Relaxed structures: RuPt2NiAl4

One point defect at a time was put into RuPt2NiAl4: Ru-on-Al antisite; Ru-on-Ni antisite; Ni-on-Ru antisite. The perfect cell has 32 atoms. Its lattice was held, and the atoms relaxed.

RuPt2NiAl4 (I4/mmm), relaxed in r2SCAN:
{"group": "I4/mmm", "cell": {"a": 5.775, "c": 6.457}, "sites": [["Al", "8f", 0.25, 0.25, 0.25], ["Ni", "2b", 0, 0, 0.5], ["Pt", "4c", 0, 0.5, 0], ["Ru", "2a", 0, 0, 0]]}

RuPt2NiAl4 (I4/mmm), relaxed in PBEsol:
{"group": "I4/mmm", "cell": {"a": 5.752, "c": 6.476}, "sites": [["Al", "8f", 0.25, 0.25, 0.25], ["Ni", "2b", 0, 0, 0.5], ["Pt", "4c", 0, 0.5, 0], ["Ru", "2a", 0, 0, 0]]}

RuPt2NiAl4 (I4/mmm), relaxed in r2SCAN+rVV10:
{"group": "I4/mmm", "cell": {"a": 5.763, "c": 6.439}, "sites": [["Al", "8f", 0.25, 0.25, 0.25], ["Ni", "2b", 0, 0, 0.5], ["Pt", "4c", 0, 0.5, 0], ["Ru", "2a", 0, 0, 0]]}

A neutral Ru-on-Al antisite in RuPt2NiAl4 (I4/mmm), 32-atom cell, relaxed in r2SCAN:
{"group": "C2/m", "cell": {"a": 15.279, "b": 8.166, "c": 8.166, "beta": 122.31}, "sites": [["Al", "2a", 0, 0, 0], ["Al", "2c", 0, 0, 0.5], ["Al", "2d", 0, 0.5, 0.5], ["Al", "4e", 0.25, 0.25, 0], ["Al", "4f", 0.25, 0.25, 0.5], ["Al", "4i", 0.2415, 0, 0.743], ["Al", "4i", 0.2487, 0.5, 0.7441], ["Al", "8j", 0.0023, 0.2663, 0.2379], ["Ni", "4i", 0.1194, 0, 0.8723], ["Ni", "4i", 0.1419, 0.5, 0.3835], ["Pt", "8j", 0.1198, 0.2526, 0.6192], ["Pt", "8j", 0.135, 0.2492, 0.1325], ["Ru", "2b", 0, 0.5, 0], ["Ru", "4i", 0.1199, 0, 0.3688], ["Ru", "4i", 0.1363, 0.5, 0.8885]]}

A neutral Ru-on-Al antisite in RuPt2NiAl4 (I4/mmm), 32-atom cell, relaxed in PBEsol:
{"group": "C2/m", "cell": {"a": 15.294, "b": 8.134, "c": 8.134, "beta": 122.13}, "sites": [["Al", "2a", 0, 0, 0], ["Al", "2c", 0, 0, 0.5], ["Al", "2d", 0, 0.5, 0.5], ["Al", "4e", 0.25, 0.25, 0], ["Al", "4f", 0.25, 0.25, 0.5], ["Al", "4i", 0.2415, 0, 0.7434], ["Al", "4i", 0.2492, 0.5, 0.7454], ["Al", "8j", 0.0024, 0.2662, 0.2383], ["Ni", "4i", 0.1192, 0, 0.8722], ["Ni", "4i", 0.1414, 0.5, 0.383], ["Pt", "8j", 0.1199, 0.2527, 0.6195], ["Pt", "8j", 0.1345, 0.2499, 0.1323], ["Ru", "2b", 0, 0.5, 0], ["Ru", "4i", 0.1202, 0, 0.3692], ["Ru", "4i", 0.1357, 0.5, 0.888]]}

A neutral Ru-on-Al antisite in RuPt2NiAl4 (I4/mmm), 32-atom cell, relaxed in r2SCAN+rVV10:
{"group": "C2/m", "cell": {"a": 15.24, "b": 8.15, "c": 8.15, "beta": 122.33}, "sites": [["Al", "2a", 0, 0, 0], ["Al", "2c", 0, 0, 0.5], ["Al", "2d", 0, 0.5, 0.5], ["Al", "4e", 0.25, 0.25, 0], ["Al", "4f", 0.25, 0.25, 0.5], ["Al", "4i", 0.2417, 0, 0.7431], ["Al", "4i", 0.2487, 0.5, 0.7442], ["Al", "8j", 0.0023, 0.2659, 0.2382], ["Ni", "4i", 0.1195, 0, 0.8723], ["Ni", "4i", 0.1414, 0.5, 0.3833], ["Pt", "8j", 0.1199, 0.2525, 0.6194], ["Pt", "8j", 0.1349, 0.2492, 0.1325], ["Ru", "2b", 0, 0.5, 0], ["Ru", "4i", 0.12, 0, 0.369], ["Ru", "4i", 0.1361, 0.5, 0.8882]]}

A neutral Ru-on-Ni antisite in RuPt2NiAl4 (I4/mmm), 32-atom cell, relaxed in r2SCAN:
{"group": "I4/mmm", "cell": {"a": 8.166, "c": 12.913}, "sites": [["Al", "16n", 0, 0.2474, 0.374], ["Al", "16n", 0, 0.2518, 0.1239], ["Ni", "2b", 0, 0, 0.5], ["Ni", "4d", 0, 0.5, 0.25], ["Pt", "8f", 0.25, 0.25, 0.25], ["Pt", "8h", 0.2456, 0.2456, 0.5], ["Ru", "2a", 0, 0, 0], ["Ru", "4c", 0, 0.5, 0], ["Ru", "4e", 0, 0, 0.2443]]}

A neutral Ru-on-Ni antisite in RuPt2NiAl4 (I4/mmm), 32-atom cell, relaxed in PBEsol:
{"group": "I4/mmm", "cell": {"a": 8.134, "c": 12.951}, "sites": [["Al", "16n", 0, 0.2474, 0.374], ["Al", "16n", 0, 0.2519, 0.1239], ["Ni", "2b", 0, 0, 0.5], ["Ni", "4d", 0, 0.5, 0.25], ["Pt", "8f", 0.25, 0.25, 0.25], ["Pt", "8h", 0.2456, 0.2456, 0.5], ["Ru", "2a", 0, 0, 0], ["Ru", "4c", 0, 0.5, 0], ["Ru", "4e", 0, 0, 0.2442]]}

A neutral Ru-on-Ni antisite in RuPt2NiAl4 (I4/mmm), 32-atom cell, relaxed in r2SCAN+rVV10:
{"group": "I4/mmm", "cell": {"a": 8.15, "c": 12.877}, "sites": [["Al", "16n", 0, 0.2475, 0.374], ["Al", "16n", 0, 0.2519, 0.124], ["Ni", "2b", 0, 0, 0.5], ["Ni", "4d", 0, 0.5, 0.25], ["Pt", "8f", 0.25, 0.25, 0.25], ["Pt", "8h", 0.2457, 0.2457, 0.5], ["Ru", "2a", 0, 0, 0], ["Ru", "4c", 0, 0.5, 0], ["Ru", "4e", 0, 0, 0.2445]]}

A neutral Ni-on-Ru antisite in RuPt2NiAl4 (I4/mmm), 32-atom cell, relaxed in r2SCAN:
{"group": "I4/mmm", "cell": {"a": 8.166, "c": 12.913}, "sites": [["Al", "16n", 0, 0.247, 0.1264], ["Al", "16n", 0, 0.2517, 0.376], ["Ni", "2a", 0, 0, 0], ["Ni", "4c", 0, 0.5, 0], ["Ni", "4e", 0, 0, 0.259], ["Pt", "8f", 0.25, 0.25, 0.25], ["Pt", "8h", 0.2465, 0.2465, 0], ["Ru", "2b", 0, 0, 0.5], ["Ru", "4d", 0, 0.5, 0.25]]}

A neutral Ni-on-Ru antisite in RuPt2NiAl4 (I4/mmm), 32-atom cell, relaxed in PBEsol:
{"group": "I4/mmm", "cell": {"a": 8.134, "c": 12.951}, "sites": [["Al", "16n", 0, 0.247, 0.1264], ["Al", "16n", 0, 0.2517, 0.376], ["Ni", "2a", 0, 0, 0], ["Ni", "4c", 0, 0.5, 0], ["Ni", "4e", 0, 0, 0.2586], ["Pt", "8f", 0.25, 0.25, 0.25], ["Pt", "8h", 0.2466, 0.2466, 0], ["Ru", "2b", 0, 0, 0.5], ["Ru", "4d", 0, 0.5, 0.25]]}

A neutral Ni-on-Ru antisite in RuPt2NiAl4 (I4/mmm), 32-atom cell, relaxed in r2SCAN+rVV10:
{"group": "I4/mmm", "cell": {"a": 8.15, "c": 12.877}, "sites": [["Al", "16n", 0, 0.2469, 0.1264], ["Al", "16n", 0, 0.2518, 0.376], ["Ni", "2a", 0, 0, 0], ["Ni", "4c", 0, 0.5, 0], ["Ni", "4e", 0, 0, 0.2589], ["Pt", "8f", 0.25, 0.25, 0.25], ["Pt", "8h", 0.2465, 0.2465, 0], ["Ru", "2b", 0, 0, 0.5], ["Ru", "4d", 0, 0.5, 0.25]]}
